Relaxed structures from a DFT study of K on Si's site in Si3N4 (P31c)

They can include metastable forms and reference structures, such as a clean host or a free molecule. Learned potentials proposed many of the starting structures, and made any amorphous part.

A periodic cell (KN48Si35, charge -2, atomic moments summing to 0.7 μB), relaxed in r2SCAN:
84
Lattice="3.8763 -6.7139 5.6197 -7.7525 0 5.6197 -3.8763 -6.7139 -5.6197" pbc="T T T"
N -3.897 -6.725 -3.974
N -2.661 -8.793 -2.59
N -6.355 -6.698 -2.596
N -2.649 -4.598 -2.608
N -1.594 -11.113 -1.3
N -5.133 -9.247 -1.313
N -8.818 -6.417 -1.284
N -1.041 -6.397 -1.3
N -5.58 -4.426 -1.274
N -1.203 -2.617 -1.296
Si -5.523 -6.146 -1.159
Si -2.571 -5.608 -1.154
Si -3.567 -8.45 -1.102
N -3.895 -6.718 -1.126
Si -1.463 -9.964 0.038
Si -6.22 -9.601 -0.027
Si -8.007 -7.276 -0.017
Si -5.301 -3.261 -0.004
Si -2.338 -2.885 0.008
Si -0.275 -7.205 0.065
N -2.784 -9.03 0.182
N -6.378 -6.756 0.199
N -2.706 -4.556 0.195
N -1.216 -10.883 1.54
N -5.663 -9.046 1.523
N -8.807 -7.012 1.509
N -0.934 -6.763 1.484
N -5.038 -4.017 1.536
N -1.71 -2.295 1.514
Si 0.276 -11.744 1.625
Si -10.332 -7.838 1.639
Si -5.526 -7.316 1.622
N -3.986 -6.651 1.625
Si -3.579 -5.021 1.628
Si -1.656 -0.565 1.634
N -3.948 -11.233 2.482
N -7.751 -4.489 2.478
N 0.023 -4.349 2.578
Si -0.217 -6.032 2.735
Si -4.127 -12.895 2.813
Si -2.414 -10.532 2.802
Si -5.245 -10.134 2.801
K -0.183 -8.833 2.828
Si -7.991 -6.183 2.804
Si -6.185 -3.814 2.794
Si -9.085 -3.464 2.786
Si -1.379 -3.391 2.822
Si 1.606 -3.756 2.855
N -6.532 -11.31 3.014
N -6.368 -6.72 3.009
N 1.442 -6.638 3.001
N -2.641 -4.57 3.006
N -6.583 -2.132 3.03
N -2.691 -8.941 3.11
N -5.109 -9.316 4.337
N -0.993 -6.364 4.33
N -5.597 -4.407 4.327
Si -6.463 -12.289 4.44
Si -3.574 -8.447 4.383
N -3.879 -6.713 4.373
Si -5.511 -6.155 4.403
Si 2.252 -6.105 4.429
Si -2.555 -5.604 4.395
Si -7.471 -1.701 4.45
N -3.93 -2.246 5.282
N -7.813 -8.933 5.423
N -0.038 -8.928 5.353
Si -6.233 -9.578 5.613
Si -0.238 -7.217 5.625
Si -5.266 -3.285 5.611
N -6.563 -11.288 5.836
N -6.291 -6.771 5.772
N 1.417 -6.721 5.817
N -2.697 -4.586 5.796
N -6.547 -2.125 5.832
N -2.698 -8.82 5.854
N -5.047 -4.072 7.149
N -5.556 -9.019 7.152
Si -5.507 -7.255 7.219
N -1.051 -7.032 7.156
N -3.878 -6.696 7.241
Si -3.572 -4.995 7.24
Si -2.588 -7.838 7.254
N -3.883 -6.721 10.078

A periodic cell (KN48Si35, atomic moments summing to 2.1 μB), relaxed in r2SCAN:
84
Lattice="3.8763 -6.7139 5.6197 -7.7525 0 5.6197 -3.8763 -6.7139 -5.6197" pbc="T T T"
N -3.896 -6.724 -3.96
N -2.67 -8.802 -2.577
N -6.354 -6.663 -2.601
N -2.646 -4.59 -2.607
N -1.652 -11.105 -1.297
N -5.081 -9.279 -1.287
N -8.819 -6.406 -1.294
N -1.056 -6.407 -1.315
N -5.587 -4.388 -1.294
N -1.206 -2.61 -1.299
Si -5.534 -6.128 -1.156
Si -2.57 -5.588 -1.153
Si -3.562 -8.42 -1.104
N -3.898 -6.702 -1.08
Si -1.413 -9.982 0.021
Si -6.222 -9.599 -0.026
Si -8.015 -7.268 -0.025
Si -0.265 -7.235 -0.005
Si -5.279 -3.256 0.004
Si -2.325 -2.878 0.016
N -2.728 -8.969 0.237
N -6.384 -6.733 0.201
N -2.701 -4.552 0.206
N -0.954 -6.769 1.449
N -1.198 -10.884 1.52
N -5.651 -9.033 1.519
N -8.815 -7.013 1.503
N -5.044 -4.024 1.531
N -1.709 -2.285 1.526
Si 0.302 -11.756 1.621
Si -10.334 -7.841 1.638
Si -5.556 -7.303 1.624
Si -3.581 -4.995 1.638
Si -1.655 -0.556 1.635
N -3.98 -6.656 1.707
N -3.958 -11.207 2.458
N -7.751 -4.488 2.468
N 0.009 -4.378 2.527
Si -4.138 -12.885 2.805
Si -2.396 -10.596 2.755
Si -5.288 -10.146 2.786
K -0.106 -8.867 2.839
Si -8.004 -6.175 2.785
Si -0.229 -6.045 2.777
Si -6.192 -3.807 2.792
Si 1.593 -3.763 2.827
Si -9.073 -3.458 2.785
Si -1.373 -3.388 2.817
N -6.555 -11.308 3.014
N -6.381 -6.718 3.014
N 1.419 -6.649 3
N -2.64 -4.559 3.012
N -6.596 -2.126 3.012
N -2.601 -8.933 3.141
N -5.095 -9.319 4.315
N -1.018 -6.385 4.321
N -5.6 -4.394 4.321
Si -6.467 -12.296 4.435
Si -3.615 -8.414 4.414
N -3.899 -6.703 4.353
Si -5.536 -6.128 4.401
Si 2.237 -6.112 4.434
Si -2.568 -5.586 4.401
Si -7.476 -1.694 4.445
N -3.92 -2.237 5.271
N -7.792 -8.944 5.393
N -0.03 -8.926 5.357
Si -6.209 -9.595 5.609
Si -0.239 -7.221 5.631
Si -5.265 -3.27 5.601
N -6.554 -11.292 5.829
N -2.683 -8.809 5.818
N -6.322 -6.746 5.782
N 1.407 -6.711 5.824
N -2.697 -4.582 5.801
N -6.548 -2.117 5.827
N -5.548 -9.015 7.137
N -1.06 -7.018 7.148
N -5.054 -4.068 7.139
Si -2.592 -7.826 7.246
Si -5.513 -7.254 7.218
N -3.89 -6.693 7.22
Si -3.586 -4.994 7.233
N -3.898 -6.711 10.07

A periodic cell (KN48Si35, charge +2, atomic moments summing to 0.5 μB), relaxed in r2SCAN:
84
Lattice="3.8763 -6.7139 5.6197 -7.7525 0 5.6197 -3.8763 -6.7139 -5.6197" pbc="T T T"
N -3.878 -6.72 -3.98
N -6.312 -6.414 -2.659
N -2.679 -8.816 -2.555
N -2.648 -4.553 -2.615
N -5.045 -9.291 -1.25
N -8.815 -6.419 -1.256
N -1.036 -6.399 -1.349
N -5.571 -4.387 -1.255
N -1.201 -2.597 -1.273
N -1.786 -11.064 -1.235
N -3.874 -6.66 -1.181
Si -2.541 -5.555 -1.194
Si -3.579 -8.349 -1.142
Si -5.478 -6.12 -1.076
Si -6.203 -9.613 0.009
Si -7.98 -7.284 0.007
Si -0.299 -7.238 -0.047
Si -2.316 -2.873 0.036
Si -1.438 -9.947 0.058
Si -5.261 -3.294 0.069
N -6.315 -6.774 0.227
N -2.645 -4.558 0.203
N -2.642 -8.645 0.303
N -1.231 -6.896 1.415
N -1.205 -10.903 1.512
N -5.586 -9.048 1.538
N -2.557 -7.721 1.507
N -8.784 -7.021 1.52
N -5.024 -4.178 1.549
Si 0.347 -11.76 1.611
Si -5.434 -7.342 1.644
N -3.742 -6.796 1.557
Si -3.499 -5.053 1.622
N -1.748 -2.26 1.58
Si -1.632 -0.544 1.603
Si -10.309 -7.839 1.655
N -3.97 -11.171 2.479
N -7.738 -4.478 2.478
N -0.04 -4.411 2.48
Si -4.244 -12.863 2.819
Si -2.321 -11.228 2.752
Si -5.301 -10.136 2.824
Si -7.944 -6.169 2.765
Si -0.347 -6.066 2.771
Si -6.169 -3.838 2.83
Si 1.541 -3.784 2.823
Si -9.064 -3.437 2.806
Si -1.383 -3.393 2.841
K -0.333 -8.921 2.911
N -6.541 -11.329 3.032
N -6.29 -6.688 2.992
N 1.319 -6.658 2.999
N -2.624 -4.608 3.033
N -6.57 -2.142 3.046
N -5.108 -9.326 4.341
N -1.083 -6.46 4.319
Si 2.173 -6.101 4.436
N -5.583 -4.405 4.364
Si -6.484 -12.308 4.458
Si -3.622 -8.441 4.508
N -3.912 -6.729 4.464
Si -5.541 -6.138 4.456
Si -2.603 -5.606 4.457
Si -7.472 -1.688 4.467
N -3.894 -2.248 5.298
N -7.812 -8.948 5.411
N -0.037 -8.949 5.407
Si -6.217 -9.594 5.641
Si -0.265 -7.246 5.647
Si -5.255 -3.272 5.631
N -6.547 -11.286 5.831
N -6.404 -6.725 5.835
N 1.373 -6.711 5.834
N -2.689 -4.589 5.84
N -6.534 -2.107 5.849
N -2.675 -8.869 5.889
N -5.593 -9.009 7.17
N -1.09 -7.014 7.161
N -5.06 -4.072 7.176
Si -2.625 -7.841 7.286
Si -5.557 -7.26 7.252
N -3.927 -6.705 7.269
Si -3.6 -5.007 7.261
N -3.942 -6.697 10.072

A periodic cell (KN96Si71, charge -3), relaxed in r2SCAN:
168
Lattice="0 13.4278 0 11.6288 6.7139 0 -3.8763 6.7139 -11.2395" pbc="T T T"
Si 2.509 23.577 -11.226
Si 5.456 23.959 -11.237
N 5.309 13.35 -11.067
K 4.283 15.815 -11.082
N -2.657 8.84 -11
N 1.258 11.335 -11.013
N -2.472 13.528 -10.969
N 1.225 15.577 -11.024
N -2.627 17.997 -11.017
N 5.017 18.181 -11.018
N 1.427 20.109 -11.022
N 5.074 22.281 -11.011
N 2.713 9.349 -9.693
N -1.697 11.128 -9.732
N 2.862 13.139 -9.707
N -1.142 16.066 -9.706
N 2.164 17.818 -9.685
N -1.021 19.821 -9.705
N 6.731 19.838 -9.7
N 6.061 24.548 -9.708
Si 1.317 12.323 -9.592
Si -1.651 12.857 -9.619
Si 6.131 12.877 -9.609
N 0.002 13.44 -9.586
N 7.764 13.412 -9.611
Si 0.319 15.137 -9.593
Si 7.973 15.171 -9.62
Si -2.566 19.023 -9.611
Si 5.201 18.998 -9.631
Si 2.263 19.567 -9.59
Si 4.184 21.844 -9.584
N 6.512 15.878 -9.533
N 3.864 20.174 -9.525
N 0 8.959 -8.75
N 7.75 22.384 -8.738
N 3.857 15.669 -8.584
Si -1.376 9.99 -8.477
Si 7.531 20.682 -8.453
Si -0.233 7.273 -8.434
Si 1.561 9.612 -8.429
Si 3.655 13.966 -8.382
Si -2.308 16.32 -8.442
Si 5.493 16.329 -8.359
Si 2.509 16.714 -8.376
Si 6.401 23.422 -8.434
N -2.618 8.817 -8.233
N 1.214 11.303 -8.208
N 5.277 13.402 -8.187
N -2.452 13.453 -8.206
N 1.23 15.545 -8.192
N -2.669 18.006 -8.222
N 5.076 18.022 -8.18
N 1.411 20.165 -8.208
N 5.116 22.279 -8.201
N -1.035 7.029 -6.897
N 2.174 9.031 -6.896
N -1.169 10.801 -6.92
N 6.592 10.812 -6.899
N 2.818 13.699 -6.875
N -1.69 15.748 -6.914
N 2.694 17.56 -6.865
N 6.726 20.458 -6.9
Si 2.239 7.293 -6.786
Si 0.297 11.723 -6.793
Si 8.061 11.741 -6.805
N -0.012 13.426 -6.776
N 7.739 13.436 -6.799
Si -1.641 14.011 -6.792
Si 6.108 14.013 -6.781
Si 1.302 14.549 -6.769
Si 9.054 14.562 -6.817
N 6 15.735 -6.78
Si 4.19 18.453 -6.778
N 3.872 20.157 -6.753
Si 5.195 21.269 -6.791
N -0.001 17.921 -5.955
N 3.871 11.18 -5.926
N 7.738 17.9 -5.91
Si -0.23 6.174 -5.618
Si 2.516 10.154 -5.62
Si 5.452 10.54 -5.619
Si 3.645 12.863 -5.603
Si -1.355 16.888 -5.647
Si 6.38 16.87 -5.571
Si 9.318 17.235 -5.642
Si 1.556 17.257 -5.598
Si 7.518 19.593 -5.623
N 1.416 6.701 -5.394
N 5.09 8.852 -5.401
N 1.236 11.314 -5.405
N 9 11.336 -5.432
N 5.288 13.383 -5.396
N 1.201 15.565 -5.392
N 8.944 15.556 -5.412
N 5.106 18.04 -5.375
N 9.165 20.114 -5.411
N -1.164 2.649 -4.145
N -1.033 6.409 -4.087
N 2.722 9.329 -4.096
N 6.064 11.108 -4.088
N 2.834 13.114 -4.079
N 2.17 17.833 -4.07
N 9.979 17.792 -4.129
N 6.702 19.854 -4.098
Si 2.234 6.141 -3.961
N 3.866 6.721 -3.961
Si 4.197 8.417 -3.976
Si 1.296 12.306 -3.972
Si 9.06 12.296 -3.98
Si 6.117 12.845 -3.97
N -0.026 13.425 -3.977
N 7.743 13.43 -3.999
Si 0.277 15.141 -3.958
Si 8.062 15.129 -3.975
N 6.599 16.065 -4.041
Si 5.183 19.032 -3.963
Si 9.979 19.523 -3.994
N 3.876 15.673 -3.152
N 0.006 8.937 -3.141
N 7.77 8.934 -3.105
Si 7.551 7.239 -2.814
Si -0.232 7.251 -2.787
Si 1.574 9.582 -2.82
Si 9.392 9.593 -2.775
Si 6.435 9.986 -2.808
Si 3.631 13.994 -2.805
Si 5.433 16.331 -2.792
Si 2.517 16.696 -2.791
Si 10.287 16.686 -2.825
N 1.428 6.762 -2.587
N 5.129 8.829 -2.593
N 1.211 11.267 -2.605
N 8.92 11.286 -2.623
N 5.276 13.453 -2.597
N 1.269 15.509 -2.611
N 8.996 15.557 -2.601
N 5.091 18.021 -2.578
N 9.112 19.966 -2.602
N 10.078 8.85 -1.49
N 2.759 4.038 -1.263
N 6.721 7.012 -1.27
Si 10.036 7.241 -1.264
N 2.209 9.034 -1.29
N 6.582 10.837 -1.29
N 2.84 13.748 -1.271
N 10.594 13.783 -1.269
N 6.012 15.75 -1.254
N 10.482 17.486 -1.281
Si 4.17 4.999 -1.154
N 3.867 6.711 -1.155
Si 5.181 7.83 -1.173
Si 0.329 11.689 -1.168
Si 8.109 11.785 -1.153
N 0.03 13.358 -1.178
N 7.724 13.491 -1.234
Si 6.108 14.015 -1.176
Si 9.066 14.562 -1.167
Si 2.225 7.294 -1.135
Si 1.272 14.567 -1.143
N 0.102 4.584 -0.538
N 3.865 11.203 -0.323
N 7.746 17.871 -0.318
Si 1.456 3.839 -0.046
Si 7.539 6.116 -0.011
Si 2.531 10.15 -0.006
Si 5.435 10.575 -0.012
Si 11.39 12.798 -0.027
Si 3.65 12.894 -0.003

A periodic cell (KN96Si71, charge -1), relaxed in r2SCAN:
168
Lattice="0 13.4278 0 11.6288 6.7139 0 -3.8763 6.7139 -11.2395" pbc="T T T"
Si -2.204 10.564 -11.214
Si 2.513 23.582 -11.235
N -2.734 8.944 -11.051
N -2.406 13.097 -11.108
N 5.305 13.39 -11.07
K 4.323 15.886 -11.071
N 5.33 18.388 -11.135
N 1.262 11.339 -11.021
N 1.228 15.58 -11.027
N -2.633 18.005 -11.023
N 1.394 20.105 -11.024
N 5.058 22.288 -11.029
N 2.706 9.346 -9.703
N -1.579 11.069 -9.669
N 2.86 13.141 -9.712
N -1.169 16.027 -9.726
N 2.212 17.815 -9.712
N -1.039 19.829 -9.713
N 6.647 19.885 -9.659
N 6.057 24.558 -9.716
Si 1.325 12.317 -9.595
Si -1.612 12.784 -9.576
Si 6.126 12.886 -9.619
N 0 13.436 -9.6
N 7.755 13.45 -9.626
Si 0.314 15.133 -9.602
Si 7.962 15.211 -9.614
N 6.53 15.994 -9.554
Si -2.584 19.037 -9.618
Si 2.217 19.565 -9.594
N 3.822 20.167 -9.563
Si 4.174 21.853 -9.597
Si 5.143 19.05 -9.533
N 7.738 22.388 -8.762
N 0.02 8.931 -8.73
N 3.856 15.659 -8.597
Si -2.322 16.324 -8.457
Si 7.525 20.7 -8.453
Si -0.24 7.252 -8.43
Si 1.572 9.61 -8.423
Si -1.336 9.942 -8.41
Si 3.651 13.957 -8.387
Si 5.486 16.313 -8.35
Si 2.509 16.705 -8.381
Si 6.387 23.426 -8.442
N -2.614 8.806 -8.238
N 1.215 11.299 -8.209
N -2.461 13.446 -8.24
N 5.283 13.419 -8.199
N 1.223 15.547 -8.204
N -2.684 18.011 -8.236
N 5.017 18.001 -8.195
N 1.398 20.137 -8.202
N 5.106 22.27 -8.213
N -1.049 7.013 -6.903
N 2.183 9.027 -6.894
N -1.158 10.791 -6.894
N 6.58 10.807 -6.905
N 2.813 13.693 -6.883
N -1.702 15.743 -6.935
N 2.68 17.553 -6.873
N 6.726 20.463 -6.904
Si 2.234 7.292 -6.793
Si 0.306 11.721 -6.785
Si 8.047 11.735 -6.815
N -0.017 13.422 -6.791
N 7.729 13.431 -6.801
Si -1.644 14.01 -6.806
Si 6.101 14.007 -6.778
Si 1.299 14.543 -6.781
Si 9.046 14.55 -6.817
N 6.003 15.733 -6.788
Si 4.16 18.45 -6.765
N 3.867 20.154 -6.773
Si 5.19 21.273 -6.79
N -0.01 17.912 -5.961
N 3.866 11.177 -5.913
N 7.737 17.902 -5.919
Si -1.365 16.878 -5.664
Si -0.235 6.165 -5.632
Si 2.514 10.145 -5.608
Si 5.447 10.541 -5.616
Si 3.634 12.861 -5.603
Si 6.381 16.873 -5.58
Si 1.545 17.249 -5.608
Si 9.314 17.238 -5.633
Si 7.519 19.596 -5.629
N 1.409 6.696 -5.41
N 5.081 8.854 -5.399
N 1.237 11.307 -5.398
N 8.987 11.324 -5.444
N 5.277 13.384 -5.398
N 1.2 15.559 -5.406
N 8.941 15.555 -5.421
N 5.107 18.043 -5.392
N 9.166 20.112 -5.426
N -1.17 16.06 -4.165
N -1.044 6.407 -4.106
N 2.704 9.319 -4.077
N 6.068 11.115 -4.083
N 2.824 13.114 -4.078
N 6.588 16.058 -4.061
N 2.176 17.832 -4.087
N 9.969 17.805 -4.124
N 6.704 19.861 -4.106
Si 2.232 6.137 -3.992
N 3.863 6.724 -3.969
Si 4.191 8.423 -3.973
Si 1.296 12.296 -3.968
Si 9.052 12.302 -4.016
Si 6.104 12.851 -3.974
N -0.02 13.422 -3.977
N 7.736 13.432 -3.993
Si 0.281 15.135 -3.981
Si 8.05 15.134 -3.997
Si 5.186 19.039 -3.98
Si 9.982 19.535 -4.001
N 3.881 15.668 -3.164
N -0.025 8.925 -3.111
N 7.769 8.941 -3.113
Si -0.259 7.239 -2.801
Si 7.549 7.246 -2.823
Si 1.55 9.564 -2.803
Si 9.387 9.58 -2.809
Si 6.441 9.992 -2.814
Si 3.62 13.994 -2.812
Si 5.437 16.328 -2.808
Si 2.533 16.692 -2.823
Si 10.27 16.705 -2.824
N 1.396 6.725 -2.617
N 5.127 8.856 -2.589
N 1.207 11.256 -2.594
N 8.948 11.292 -2.642
N 5.259 13.445 -2.595
N 1.258 15.541 -2.627
N 8.957 15.597 -2.617
N 5.109 18.021 -2.6
N 9.126 20.013 -2.611
N 10.093 8.908 -1.484
N 2.802 4.036 -1.283
N 6.73 7.031 -1.275
Si 10.037 7.28 -1.267
N 2.152 8.969 -1.254
N 6.636 10.839 -1.26
N 10.476 13.727 -1.325
N 2.823 13.776 -1.269
N 6.008 15.753 -1.263
N 10.471 17.507 -1.284
Si 4.218 5.014 -1.179
N 3.89 6.717 -1.188
Si 2.23 7.219 -1.198
Si 5.191 7.845 -1.182
Si 0.32 11.705 -1.169
Si 8.116 11.821 -1.227
N 0.027 13.386 -1.178
N 7.686 13.492 -1.222
Si 6.065 14.021 -1.175
Si 1.259 14.598 -1.168
Si 8.992 14.611 -1.21
N 0.612 5.195 -0.251
N 3.853 11.19 -0.333
N 7.745 17.886 -0.325
Si 7.541 6.133 -0.016
Si 2.509 10.133 -0.011
Si 5.428 10.574 -0.015
Si 10.711 12.582 -0.05
Si 3.618 12.889 -0.012
Si 9.326 17.259 -0.004

A periodic cell (KN96Si71, charge +1, atomic moments summing to 1.3 μB), relaxed in r2SCAN:
168
Lattice="0 13.4278 0 11.6288 6.7139 0 -3.8763 6.7139 -11.2395" pbc="T T T"
Si -2.154 10.57 -11.165
Si 1.583 17.241 -11.237
Si 6.857 19.344 -11.219
N -2.732 8.948 -11.073
N -2.391 13.112 -11.071
N 5.391 18.342 -11.115
N 1.258 11.317 -11.026
N 5.291 13.443 -11.031
N 1.206 15.555 -11.018
N -2.623 18.013 -11.03
N 1.399 20.113 -11.021
N 5.059 22.282 -11.034
N 2.716 9.345 -9.707
N 2.849 13.117 -9.709
N -1.174 16.019 -9.719
N 2.199 17.824 -9.712
N -1.035 19.831 -9.715
N 6.063 24.554 -9.716
N -1.544 11.068 -9.639
Si 1.322 12.296 -9.593
Si 6.127 12.867 -9.605
N 0.008 13.425 -9.586
N 7.764 13.436 -9.632
Si 0.311 15.121 -9.598
Si 8.08 15.144 -9.621
Si -2.563 19.014 -9.612
Si 2.216 19.561 -9.595
N 6.628 19.908 -9.619
N 3.823 20.16 -9.572
Si 4.178 21.848 -9.594
Si -1.596 12.792 -9.544
Si 5.133 19.045 -9.53
N 6.692 16.091 -9.444
N 0.03 8.916 -8.718
N 3.858 15.654 -8.75
N 7.744 22.391 -8.745
Si -0.223 7.236 -8.425
Si 1.587 9.6 -8.421
Si -1.299 9.944 -8.382
Si 3.653 13.963 -8.432
Si -2.314 16.318 -8.446
Si 5.4 16.321 -8.389
Si 2.513 16.698 -8.429
Si 7.527 20.711 -8.421
Si 6.387 23.421 -8.433
N -2.592 8.796 -8.233
N 1.216 11.284 -8.203
N -2.463 13.44 -8.219
N 5.293 13.44 -8.214
N 1.234 15.543 -8.212
N -2.673 18.006 -8.225
N 5.005 17.995 -8.203
N 1.405 20.123 -8.194
N 5.109 22.264 -8.208
N -1.042 6.994 -6.899
N 2.194 9.016 -6.893
N -1.148 10.787 -6.874
N 6.582 10.807 -6.898
N 2.843 13.72 -6.902
N -1.693 15.733 -6.918
N 6.012 15.738 -6.859
N 2.694 17.512 -6.889
N 6.725 20.464 -6.885
Si 2.239 7.286 -6.791
Si 0.319 11.715 -6.778
Si 8.051 11.724 -6.809
N -0.006 13.416 -6.784
N 7.738 13.424 -6.801
Si -1.635 13.999 -6.794
Si 6.107 14 -6.788
Si 1.313 14.535 -6.803
Si 9.061 14.531 -6.8
Si 4.154 18.441 -6.769
N 3.868 20.142 -6.772
Si 5.187 21.268 -6.783
N 3.871 11.177 -5.919
N -0.007 17.894 -5.891
N 7.743 17.896 -5.944
Si -0.231 6.162 -5.62
Si 2.524 10.137 -5.612
Si 5.446 10.532 -5.613
Si 3.645 12.864 -5.621
Si -1.367 16.857 -5.65
Si 6.388 16.872 -5.612
Si 1.567 17.231 -5.618
Si 9.314 17.237 -5.627
Si 7.523 19.586 -5.63
N 1.413 6.685 -5.404
N 5.078 8.847 -5.392
N 1.246 11.296 -5.396
N 8.987 11.306 -5.427
N 5.287 13.393 -5.402
N 1.204 15.544 -5.415
N 8.948 15.551 -5.423
N 5.103 18.021 -5.404
N 9.168 20.111 -5.411
N -1.048 6.404 -4.084
N 2.703 9.313 -4.076
N 6.064 11.107 -4.076
N 2.835 13.111 -4.089
N -1.18 16.005 -4.126
N 6.596 16.05 -4.092
N 2.194 17.815 -4.081
N 9.934 17.811 -4.103
N 6.711 19.812 -4.1
Si 2.251 6.141 -3.995
N 3.873 6.712 -3.969
Si 4.186 8.416 -3.969
Si 1.317 12.278 -3.973
Si 9.028 12.306 -4.016
Si 6.106 12.841 -3.976
N -0.011 13.393 -3.974
N 7.733 13.432 -3.991
Si 0.311 15.078 -4.014
Si 8.056 15.131 -4
Si 5.184 19.01 -3.987
Si 9.985 19.533 -3.998
N 7.69 8.902 -3.157
N 3.919 15.625 -3.165
N -0.019 8.963 -3.113
Si 9.235 9.542 -2.891
Si 7.507 7.213 -2.817
Si -0.262 7.304 -2.804
Si 1.566 9.582 -2.795
Si 6.389 9.986 -2.793
Si 3.649 13.952 -2.814
Si 5.471 16.307 -2.812
Si 2.608 16.655 -2.839
Si 10.259 16.715 -2.811
N 8.927 11.254 -2.651
N 1.382 6.712 -2.612
N 5.095 8.847 -2.572
N 1.222 11.272 -2.582
N 5.28 13.416 -2.584
N 1.27 15.529 -2.64
N 8.97 15.571 -2.614
N 5.096 17.991 -2.608
N 9.143 20.085 -2.607
K -0.052 4.386 -2.436
N 10.06 8.949 -1.485
N 2.785 4.03 -1.291
N 6.71 7.011 -1.282
N 2.148 8.965 -1.251
N 10.499 13.71 -1.317
N 2.834 13.75 -1.274
N 6.057 15.736 -1.274
N 10.464 17.531 -1.281
Si 4.224 5.006 -1.181
N 3.881 6.701 -1.188
Si 2.231 7.221 -1.188
Si 9.995 7.244 -1.205
Si 5.182 7.835 -1.168
N 6.662 10.772 -1.236
Si 0.322 11.716 -1.169
Si 8.125 11.739 -1.174
N 0.008 13.421 -1.175
N 7.712 13.431 -1.205
Si 6.094 13.996 -1.168
Si 1.301 14.576 -1.181
Si 8.992 14.581 -1.203
N 3.878 11.171 -0.327
N 7.756 17.912 -0.32
N 0.629 5.205 -0.158
Si 7.523 6.168 -0.002
Si 2.525 10.128 -0.008
Si 3.64 12.864 -0.009
Si 6.409 16.868 -0.001
Si 9.322 17.253 -0.001
